Relaxed structures: AlBAs2

The outermost plane of As on both faces of a (11-20) film of AlBAs2 was replaced by P or Sb. The film has 20 atoms in its cell. They relaxed, at the in-plane lattice that an earlier step gave it.

A (11-20) film of AlBAs2, about 9 Å thick ({110} on the underlying cubic axes), relaxed in PBE (GPAW):
20
Lattice="6.6054 0 0 -2.0931 6.0906 0 0 0 20.4365" pbc="T T F"
As -0.711 5.537 6.03
As 3.145 2.155 6.65
Al 5.368 3.263 6.793
B 3.04 0.09 7.073
Al -1.983 5.996 8.161
As 0.316 2.294 8.304
As 2.2 5.197 8.429
B 2.272 2.98 8.453
As 3.204 2.193 10.218
Al 5.575 2.943 10.218
As -0.789 5.357 10.218
B 1.218 6.049 10.218
B 2.272 2.98 11.984
As 2.2 5.197 12.007
As 0.316 2.294 12.133
Al -1.983 5.996 12.276
B 3.04 0.09 13.363
Al 5.368 3.263 13.643
As 3.145 2.155 13.786
As -0.711 5.537 14.406

A (11-20) film of AlBAs2, about 9 Å thick ({110} on the underlying cubic axes), with P for the outermost As, relaxed in PBE (GPAW):
20
Lattice="6.6054 0 0 -2.0931 6.0906 0 0 0 21.3741" pbc="T T F"
P -0.692 5.509 6.657
As 3.139 2.153 7.116
Al 5.371 3.291 7.293
B 2.991 0.063 7.553
Al -1.977 6.009 8.626
As 0.325 2.3 8.774
B 2.283 2.981 8.92
As 2.204 5.194 8.89
As 3.211 2.193 10.687
Al 5.578 2.951 10.687
As -0.792 5.366 10.687
B 1.222 6.05 10.687
B 2.283 2.981 12.454
As 2.204 5.194 12.484
As 0.325 2.3 12.6
Al -1.977 6.009 12.748
B 2.991 0.063 13.821
Al 5.371 3.291 14.081
As 3.139 2.153 14.258
P -0.692 5.509 14.717

A (11-20) film of AlBAs2, about 9 Å thick ({110} on the underlying cubic axes), with Sb for the outermost As, relaxed in PBE (GPAW):
20
Lattice="6.6054 0 0 -2.0931 6.0906 0 0 0 21.3741" pbc="T T F"
Sb -0.719 5.555 6.212
As 3.135 2.163 7.132
Al 5.365 3.187 7.201
B 3.105 0.116 7.514
Al -1.987 5.985 8.622
As 0.305 2.296 8.777
B 2.26 2.993 8.929
As 2.194 5.21 8.908
As 3.194 2.201 10.687
Al 5.566 2.942 10.687
As -0.785 5.353 10.687
B 1.214 6.058 10.687
B 2.26 2.993 12.445
As 2.194 5.21 12.466
As 0.305 2.296 12.597
Al -1.987 5.985 12.752
B 3.105 0.116 13.86
As 3.135 2.163 14.242
Al 5.365 3.187 14.173
Sb -0.719 5.555 15.163
